Relaxed structures: CsGaBiH

One point defect at a time was put into CsGaBiH: Ga vacancy; Cs vacancy; H interstitial. The perfect cell has 36 atoms. Its lattice was held, and the atoms relaxed.

CsGaBiH (P3m1), relaxed in r2SCAN:
{"group": "P3m1", "cell": {"a": 4.564, "c": 6.676}, "sites": [["Bi", "1b", "1/3", "2/3", 0.5437], ["Cs", "1a", 0, 0, 0.9981], ["Ga", "1c", "2/3", "1/3", 0.4028], ["H", "1c", "2/3", "1/3", 0.1588]]}

CsGaBiH (P3m1), relaxed in r2SCAN+D4:
{"group": "P3m1", "cell": {"a": 4.546, "c": 6.619}, "sites": [["Bi", "1b", "1/3", "2/3", 0.5451], ["Cs", "1a", 0, 0, 0.9982], ["Ga", "1c", "2/3", "1/3", 0.403], ["H", "1c", "2/3", "1/3", 0.1571]]}

A neutral Ga vacancy in CsGaBiH (P3m1), 36-atom cell, relaxed in r2SCAN:
35
Lattice="0 7.9044 6.6755 -6.8454 3.9522 -6.6755 -6.8454 -3.9522 6.6755" pbc="T T T"
Cs -6.845 4.034 -6.514
Ga -9.133 2.591 -4
Ga -4.557 2.591 -4
Cs -6.845 3.862 -0.116
Cs -4.611 7.831 -0.133
Cs -11.464 3.889 0.037
Cs -2.226 3.889 0.037
H -9.109 2.57 1.014
H -4.582 2.57 1.014
H -6.845 6.487 0.984
Ga -9.182 2.549 2.644
Ga -4.509 2.549 2.644
Ga -6.845 6.504 2.612
Ga -11.352 6.647 2.613
Ga -2.339 6.647 2.613
Ga -6.845 -1.329 2.671
Bi -11.481 1.254 3.5
Bi -2.21 1.254 3.5
Bi -6.845 1.278 3.615
Bi -9.144 5.206 3.556
Bi -4.547 5.206 3.556
Bi -6.845 9.119 3.573
Cs -2.234 3.878 6.542
Cs -6.845 3.963 6.59
Cs -9.144 7.84 6.628
Cs -4.547 7.84 6.628
H -9.149 2.663 7.662
H -4.542 2.663 7.662
H -11.393 6.472 7.715
H -2.297 6.472 7.715
H -6.845 6.563 7.721
H -6.845 0.025 9.067
Bi -6.845 1.461 10.176
Bi -9.113 5.254 10.308
Bi -4.577 5.254 10.308

A neutral Ga vacancy in CsGaBiH (P3m1), 36-atom cell, relaxed in PBEsol:
35
Lattice="0 7.8514 6.5192 -6.7995 3.9257 -6.5192 -6.7995 -3.9257 6.5192" pbc="T T T"
Cs -6.799 3.998 -6.394
Ga -9.047 2.58 -3.915
Ga -4.552 2.58 -3.915
Cs -6.799 3.802 -0.052
Cs -9.016 7.775 -0.08
Cs -4.583 7.775 -0.08
Cs -2.217 3.884 0.037
H -9.075 2.55 0.946
H -4.524 2.55 0.946
H -6.799 6.42 0.914
Ga -6.799 -1.301 2.596
Ga -9.153 2.529 2.588
Ga -4.446 2.529 2.588
Ga -6.799 6.439 2.554
Ga -11.277 6.603 2.556
Ga -2.321 6.603 2.556
Bi -11.47 1.26 3.429
Bi -2.129 1.26 3.429
Bi -6.799 1.288 3.543
Bi -9.09 5.166 3.503
Bi -4.509 5.166 3.503
Bi -6.799 9.04 3.511
Cs -6.799 3.944 6.477
Cs -9.099 7.789 6.502
Cs -4.5 7.789 6.502
Cs -4.582 -0.042 6.556
H -9.083 2.644 7.437
H -4.516 2.644 7.437
H -11.339 6.435 7.476
H -2.26 6.435 7.476
H -6.799 6.539 7.478
H -6.799 -0.033 8.875
Bi -6.799 1.437 9.965
Bi -9.059 5.239 10.073
Bi -4.54 5.239 10.073

A neutral Ga vacancy in CsGaBiH (P3m1), 36-atom cell, relaxed in r2SCAN+D4:
35
Lattice="0 7.8745 6.6194 -6.8195 3.9372 -6.6194 -6.8195 -3.9372 6.6194" pbc="T T T"
Cs -6.819 4.029 -6.475
Ga -9.092 2.585 -3.966
Ga -4.547 2.585 -3.966
Cs -6.819 3.84 -0.103
Cs -9.045 7.8 -0.123
Cs -4.594 7.8 -0.123
H -9.084 2.561 0.994
H -4.555 2.561 0.994
H -6.819 6.457 0.97
Ga -6.819 -1.32 2.646
Ga -9.156 2.539 2.623
Ga -4.483 2.539 2.623
Ga -6.819 6.475 2.595
Ga -11.311 6.619 2.592
Ga -2.328 6.619 2.592
Bi -11.457 1.257 3.478
Bi -2.182 1.257 3.478
Bi -9.112 5.184 3.538
Bi -4.527 5.184 3.538
Bi -6.819 1.278 3.589
Bi -6.819 9.081 3.555
Cs -6.819 3.952 6.538
Cs -9.113 7.809 6.572
Cs -4.526 7.809 6.572
Cs -9.031 -0.064 6.65
Cs -4.608 -0.064 6.65
H -9.111 2.648 7.587
H -4.528 2.648 7.587
H -11.359 6.452 7.638
H -6.819 6.544 7.642
H -2.279 6.452 7.638
H -6.819 0.014 8.991
Bi -6.819 1.446 10.103
Bi -9.081 5.237 10.224
Bi -4.558 5.237 10.224

A neutral Cs vacancy in CsGaBiH (P3m1), 36-atom cell, relaxed in r2SCAN:
{"group": "R3m", "cell": {"a": 13.691, "c": 20.027}, "sites": [["Bi", "9b", 0.1083, 0.5542, 0.1814], ["Bi", "9b", 0.109, 0.5545, 0.8571], ["Bi", "9b", 0.1103, 0.5551, 0.5088], ["Cs", "3a", 0, 0, 0.3382], ["Cs", "3a", 0, 0, 0.6621], ["Cs", "18c", 0.0155, 0.3477, 0.6666], ["Ga", "9b", 0.2109, 0.1054, 0.1354], ["Ga", "9b", 0.2213, 0.4426, 0.1364], ["Ga", "9b", 0.2219, 0.4438, 0.4604], ["H", "9b", 0.1927, 0.0964, 0.0559], ["H", "9b", 0.2186, 0.4371, 0.3792], ["H", "9b", 0.22, 0.44, 0.0553]]}

A neutral Cs vacancy in CsGaBiH (P3m1), 36-atom cell, relaxed in PBEsol:
{"group": "R3m", "cell": {"a": 13.599, "c": 19.558}, "sites": [["Bi", "9b", 0.108, 0.554, 0.1826], ["Bi", "9b", 0.1088, 0.5544, 0.858], ["Bi", "9b", 0.1094, 0.5547, 0.5105], ["Cs", "3a", 0, 0, 0.3392], ["Cs", "3a", 0, 0, 0.6634], ["Cs", "18c", 0.014, 0.3462, 0.6686], ["Ga", "9b", 0.2108, 0.1054, 0.1349], ["Ga", "9b", 0.2215, 0.443, 0.1363], ["Ga", "9b", 0.2221, 0.1111, 0.7941], ["H", "9b", 0.1936, 0.0968, 0.0528], ["H", "9b", 0.219, 0.438, 0.3769], ["H", "9b", 0.2204, 0.4408, 0.0525]]}

A neutral Cs vacancy in CsGaBiH (P3m1), 36-atom cell, relaxed in r2SCAN+D4:
{"group": "R3m", "cell": {"a": 13.639, "c": 19.858}, "sites": [["Bi", "9b", 0.1082, 0.5541, 0.1818], ["Bi", "9b", 0.1086, 0.5543, 0.858], ["Bi", "9b", 0.1103, 0.5552, 0.509], ["Cs", "3a", 0, 0, 0.3382], ["Cs", "3a", 0, 0, 0.6619], ["Cs", "18c", 0.0161, 0.3482, 0.6668], ["Ga", "9b", 0.2102, 0.1051, 0.1357], ["Ga", "9b", 0.2214, 0.4427, 0.1364], ["Ga", "9b", 0.2219, 0.4437, 0.4601], ["H", "9b", 0.1912, 0.0956, 0.0557], ["H", "9b", 0.2184, 0.4368, 0.3782], ["H", "9b", 0.22, 0.4401, 0.0547]]}

A neutral H interstitial in CsGaBiH (P3m1), 36-atom cell, spin-polarized, relaxed in r2SCAN:
37
Lattice="0 7.9044 6.6755 -6.8454 3.9522 -6.6755 -6.8454 -3.9522 6.6755" pbc="T T T"
Cs -6.847 3.951 -6.587
Ga -9.127 2.635 -3.876
Ga -4.584 2.58 -3.878
Ga -6.903 6.596 -3.878
H -9.129 2.634 -0.859
H -9.128 2.634 -0.101
Cs -4.561 -0.001 0.088
Cs -6.697 4.038 0.117
Cs -9.127 7.907 0.088
H -4.488 2.625 1.167
H -6.816 6.658 1.167
Ga -6.825 -1.371 2.797
Ga -9.128 2.635 2.821
Ga -4.507 2.644 2.797
Ga -11.445 6.632 2.797
Ga -6.809 6.632 2.797
Ga -2.281 6.588 2.754
Bi -11.429 1.306 3.598
Bi -6.826 1.306 3.598
Bi -9.127 5.292 3.598
Bi -4.546 5.28 3.7
Bi -2.282 1.297 3.765
Bi -6.863 9.232 3.765
Cs -9.127 0.018 6.677
Cs -11.393 3.943 6.677
Cs -6.859 3.944 6.677
Cs -4.714 0.086 6.792
Cs -9.128 7.732 6.792
H -6.922 -1.328 7.843
H -9.126 2.636 7.798
H -4.592 2.706 7.842
H -11.456 6.525 7.843
H -6.798 6.527 7.842
H -2.282 6.587 7.849
Bi -6.861 1.327 10.376
Bi -9.127 5.251 10.376
Bi -4.546 5.28 10.44

A neutral H interstitial in CsGaBiH (P3m1), 36-atom cell, spin-polarized, relaxed in PBEsol:
37
Lattice="0 7.8514 6.5192 -6.7995 3.9257 -6.5192 -6.7995 -3.9257 6.5192" pbc="T T T"
Cs -6.799 3.926 -6.403
Ga -9.066 2.617 -3.795
Ga -4.552 2.563 -3.791
Ga -6.856 6.553 -3.791
H -9.07 2.615 -0.835
H -9.069 2.615 -0.049
Cs -2.266 3.947 0.036
Cs -4.515 7.841 0.036
Cs -4.533 0.001 0.115
Cs -6.674 3.998 0.137
Cs -9.065 7.851 0.115
H -4.462 2.61 1.084
H -6.77 6.608 1.084
Ga -6.781 -1.36 2.727
Ga -9.067 2.617 2.737
Ga -4.478 2.629 2.726
Ga -2.264 6.544 2.688
Ga -11.368 6.585 2.727
Ga -6.762 6.585 2.726
Bi -11.352 1.297 3.534
Bi -6.781 1.299 3.533
Bi -9.065 5.255 3.533
Bi -4.514 5.245 3.636
Bi -2.268 1.285 3.695
Bi -6.821 9.17 3.695
Cs -6.813 3.918 6.555
Cs -4.663 0.074 6.657
Cs -9.067 7.702 6.657
H -6.872 -1.317 7.605
H -9.062 2.619 7.565
H -4.56 2.682 7.604
H -11.376 6.485 7.605
H -6.757 6.487 7.604
H -2.266 6.543 7.605
Bi -6.815 1.318 10.157
Bi -9.065 5.216 10.157
Bi -4.513 5.246 10.214

A neutral H interstitial in CsGaBiH (P3m1), 36-atom cell, spin-polarized, relaxed in r2SCAN+D4:
37
Lattice="0 7.8745 6.6194 -6.8195 3.9372 -6.6194 -6.8195 -3.9372 6.6194" pbc="T T T"
Cs -6.82 3.937 -6.533
Ga -9.092 2.625 -3.847
Ga -4.567 2.57 -3.846
Ga -6.877 6.572 -3.846
H -9.093 2.625 -0.852
H -9.093 2.625 -0.093
Cs -4.545 -0.001 0.087
Cs -6.676 4.02 0.115
Cs -9.092 7.876 0.087
H -4.47 2.616 1.145
H -6.789 6.633 1.145
Ga -2.273 6.562 2.738
Ga -6.799 -1.367 2.774
Ga -9.093 2.625 2.794
Ga -4.489 2.635 2.774
Ga -11.402 6.607 2.774
Ga -6.783 6.607 2.774
Bi -11.385 1.301 3.573
Bi -6.801 1.302 3.573
Bi -9.093 5.271 3.573
Bi -2.273 1.29 3.741
Bi -4.531 5.259 3.681
Bi -6.839 9.198 3.741
Cs -9.093 0.022 6.625
Cs -11.347 3.926 6.625
Cs -6.838 3.927 6.625
Cs -4.691 0.083 6.735
Cs -9.093 7.708 6.735
H -9.093 2.625 7.728
H -6.896 -1.322 7.765
H -4.577 2.696 7.765
H -11.412 6.5 7.765
H -6.773 6.5 7.765
H -2.273 6.562 7.768
Bi -6.835 1.321 10.3
Bi -9.093 5.232 10.3
Bi -4.527 5.261 10.361
